Relaxed structures: GaAl5N6

One point defect at a time was put into GaAl5N6: Al vacancy (site 1 of 5); Ga vacancy; O interstitial. The perfect cell has 48 atoms. Its lattice was held, and the atoms relaxed.

GaAl5N6 (P3m1), relaxed in PBEsol (VASP):
{"group": "P3m1", "cell": {"a": 3.124, "c": 15.065}, "sites": [["Al", "1a", 0, 0, 0.1693], ["Al", "1a", 0, 0, 0.4998], ["Al", "1a", 0, 0, 0.8301], ["Al", "1b", "1/3", "2/3", 0.3346], ["Al", "1b", "1/3", "2/3", 0.665], ["Ga", "1b", "1/3", "2/3", 0.0004], ["N", "1a", 0, 0, 0.2956], ["N", "1a", 0, 0, 0.626], ["N", "1a", 0, 0, 0.9564], ["N", "1b", "1/3", "2/3", 0.1309], ["N", "1b", "1/3", "2/3", 0.4608], ["N", "1b", "1/3", "2/3", 0.7912]]}

A neutral Ga vacancy in GaAl5N6 (P3m1), 48-atom cell, spin-polarized, relaxed in PBEsol (VASP):
{"group": "P3m1", "cell": {"a": 6.249, "c": 15.065}, "sites": [["Al", "1a", 0, 0, 0.3322], ["Al", "1a", 0, 0, 0.6647], ["Al", "1c", "2/3", "1/3", 0.1716], ["Al", "1c", "2/3", "1/3", 0.4989], ["Al", "1c", "2/3", "1/3", 0.8285], ["Al", "3d", 0.0005, 0.5002, 0.3351], ["Al", "3d", 0.1661, 0.3322, 0.499], ["Al", "3d", 0.1664, 0.3329, 0.1693], ["Al", "3d", 0.1678, 0.3356, 0.8284], ["Al", "3d", 0.5003, 0.0007, 0.6634], ["Ga", "3d", 0.5029, 0.0058, 0.004], ["N", "1a", 0, 0, 0.1436], ["N", "1a", 0, 0, 0.4595], ["N", "1a", 0, 0, 0.792], ["N", "1c", "2/3", "1/3", 0.297], ["N", "1c", "2/3", "1/3", 0.6246], ["N", "1c", "2/3", "1/3", 0.9558], ["N", "3d", 0.0002, 0.5001, 0.4611], ["N", "3d", 0.1663, 0.3326, 0.6253], ["N", "3d", 0.1679, 0.3358, 0.2966], ["N", "3d", 0.1829, 0.3659, 0.9534], ["N", "3d", 0.5006, 0.0012, 0.1324], ["N", "3d", 0.5008, 0.0016, 0.789]]}

A neutral O interstitial in GaAl5N6 (P3m1), 48-atom cell, relaxed in PBEsol (VASP):
49
Lattice="0 3.1244 -5.4116 0 3.1244 5.4116 15.0651 0 0" pbc="T T T"
Al 2.508 3.107 -3.614
N 4.439 3.109 -3.605
Al 7.569 3.107 -3.597
N 9.453 3.113 -3.597
Al 12.43 3.126 -3.595
N 14.31 3.138 -3.578
N 1.942 3.113 -1.797
Al 5.033 3.117 -1.8
N 6.946 3.112 -1.796
Al 10.01 3.113 -1.797
N 11.882 3.113 -1.797
Ga 15.032 3.118 -1.8
Al 2.52 1.546 -0.893
N 4.443 1.537 -0.888
Al 7.571 1.555 -0.898
N 9.45 1.557 -0.899
Al 12.445 1.559 -0.9
N 14.338 1.566 -0.904
Al 2.508 4.683 -0.883
N 4.439 4.676 -0.89
Al 7.569 4.669 -0.893
N 9.453 4.671 -0.898
Al 12.43 4.676 -0.91
N 14.31 4.668 -0.928
Al 5.134 1.447 0.876
N 1.876 1.534 0.897
N 7.015 1.518 0.894
Ga 14.979 1.522 0.89
Al 9.992 1.563 0.912
N 11.888 1.565 0.907
Al 5.077 4.689 0.901
N 6.985 4.711 0.888
Al 10.002 4.669 0.912
N 11.898 4.676 0.908
Ga 14.911 4.738 0.872
N 1.749 4.774 0.851
O 3.705 3.643 1.504
Al 7.486 3.124 1.804
N 9.401 3.119 1.807
Al 12.48 3.117 1.808
N 14.399 3.123 1.805
Al 2.061 3.162 1.782
N 4.96 2.985 1.885
N 1.876 3.115 3.634
N 7.015 3.109 3.65
Al 9.992 3.117 3.602
N 11.888 3.121 3.602
Ga 14.979 3.115 3.648
Al 5.134 3.089 3.72
